Relaxed structures: InSb2Se

In InSb2Se, every In atom was replaced by Al, Ga or Tl. Each began in the structure of InSb2Se, and the atoms and the lattice relaxed within its symmetry.

InSb2Se (P-1), relaxed in r2SCAN (VASP):
{"group": "P-1", "cell": {"a": 4.143, "b": 7.424, "c": 9.297, "alpha": 85.37, "beta": 77.14, "gamma": 89.66}, "sites": [["In", "2i", 0.1892, 0.1282, 0.1186], ["Sb", "2i", 0.0619, 0.3342, 0.369], ["Sb", "2i", 0.4708, 0.1739, 0.5545], ["Se", "2i", 0.223, 0.779, 0.0591]]}

TlSb2Se (P-1), relaxed in r2SCAN (VASP):
{"group": "P-1", "cell": {"a": 4.207, "b": 7.265, "c": 9.232, "alpha": 84.12, "beta": 76.84, "gamma": 89.93}, "sites": [["Sb", "2i", 0.055, 0.3434, 0.389], ["Sb", "2i", 0.4643, 0.166, 0.571], ["Se", "2i", 0.214, 0.7669, 0.0727], ["Tl", "2i", 0.1899, 0.1454, 0.12]]}

AlSb2Se (P-1), held on the lattice of InSb2Se, relaxed in PBEsol (GPAW):
{"group": "P-1", "cell": {"a": 4.124, "b": 7.039, "c": 8.801, "alpha": 81.27, "beta": 76.46, "gamma": 89.92}, "sites": [["Al", "2i", 0.3097, 0.8942, 0.8813], ["Sb", "2i", 0.0287, 0.8241, 0.4437], ["Sb", "2i", 0.4245, 0.6639, 0.6528], ["Se", "2i", 0.2691, 0.2166, 0.9606]]}

AlSb2Se (P-1), held on the lattice of InSb2Se, relaxed in r2SCAN (VASP):
{"group": "P-1", "cell": {"a": 4.144, "b": 7.425, "c": 9.295, "alpha": 85.35, "beta": 77.13, "gamma": 89.9}, "sites": [["Al", "2i", 0.2997, 0.8829, 0.9014], ["Sb", "2i", 0.0137, 0.8135, 0.4737], ["Sb", "2i", 0.4157, 0.6806, 0.6707], ["Se", "2i", 0.2742, 0.2014, 0.9502]]}
